Relaxed structures: RbHg2InTe4

One point defect at a time was put into RbHg2InTe4: Hg-on-In antisite; In interstitial. The perfect cell has 32 atoms. Its lattice was held, and the atoms relaxed.

RbHg2InTe4 (I222), relaxed in PBEsol:
{"group": "I222", "cell": {"a": 7.321, "b": 8.783, "c": 9.237}, "sites": [["Hg", "4j", 0, 0.5, 0.1741], ["In", "2c", 0, 0, 0.5], ["Rb", "2a", 0, 0, 0], ["Te", "8k", 0.2175, 0.1896, 0.3266]]}

A neutral Hg-on-In antisite in RbHg2InTe4 (I222), 32-atom cell, spin-polarized, relaxed in PBEsol:
{"group": "F222", "cell": {"a": 14.642, "b": 17.565, "c": 18.473}, "sites": [["Hg", "4b", 0, 0, 0.5], ["Hg", "16k", 0.0011, 0.2462, 0.3372], ["Hg", "16k", 0.2486, 0.0026, 0.0873], ["In", "4a", 0, 0, 0], ["In", "4c", 0.25, 0.25, 0.25], ["In", "4d", 0.25, 0.25, 0.75], ["Rb", "8g", 0, 0, 0.2544], ["Rb", "8h", 0.25, 0.25, 0.5003], ["Te", "16k", 0.1086, 0.094, 0.9122], ["Te", "16k", 0.1105, 0.0974, 0.4172], ["Te", "16k", 0.139, 0.1552, 0.1654], ["Te", "16k", 0.1431, 0.1545, 0.6622]]}

A neutral Hg-on-In antisite in RbHg2InTe4 (I222), 32-atom cell, spin-polarized, relaxed in r2SCAN:
{"group": "F222", "cell": {"a": 14.822, "b": 18.012, "c": 19.051}, "sites": [["Hg", "4b", 0, 0, 0.5], ["Hg", "16k", 0.0001, 0.2485, 0.3359], ["Hg", "16k", 0.2485, 0.002, 0.0855], ["In", "4a", 0, 0, 0], ["In", "4c", 0.25, 0.25, 0.25], ["In", "4d", 0.25, 0.25, 0.75], ["Rb", "8g", 0, 0, 0.2536], ["Rb", "8h", 0.25, 0.25, 0.5009], ["Te", "16k", 0.1088, 0.0912, 0.9145], ["Te", "16k", 0.112, 0.0945, 0.4196], ["Te", "16k", 0.1395, 0.158, 0.1669], ["Te", "16k", 0.1417, 0.1578, 0.6649]]}

A neutral In interstitial in RbHg2InTe4 (I222), 32-atom cell, relaxed in PBEsol:
33
Lattice="-7.3208 -8.7827 0 -7.3208 8.7827 0 -7.3208 0 -9.2365" pbc="T T T"
Rb -14.674 0 -9.169
In -18.195 -4.306 -9.133
In -10.856 -4.249 -9.045
Hg -14.076 -5.382 -8.059
Hg -14.543 4.223 -7.706
Te -16.711 2.675 -7.56
Te -12.632 6.09 -7.644
Te -12.773 -2.884 -7.531
Te -9.372 2.854 -7.419
Hg -18.351 -0.115 -6.716
Te -8.821 -1.598 -6.257
Hg -11.021 -0.11 -6.301
Te -13.075 1.571 -6.201
Te -16.218 -1.912 -6.065
Te -12.895 -6.881 -5.834
In -14.605 -4.282 -5.1
In -14.697 -0.098 -4.61
In -7.417 0.16 -4.602
Rb -11.282 4.454 -4.565
Rb -10.695 -4.293 -4.539
Hg -3.679 0.164 -3.165
Te -8.824 -7.11 -2.991
Te -12.988 -1.679 -3.015
Te -5.769 -1.48 -3.014
Hg -11.031 0.123 -2.988
Te -8.998 1.839 -3.011
Hg -7.247 4.462 -1.658
Te -9.415 6.022 -1.682
Hg -7.231 -4.074 -1.613
Te -9.42 -2.586 -1.582
Te -5.175 2.797 -1.486
Te -12.657 2.815 -1.335
Rb -7.423 8.684 -0.041
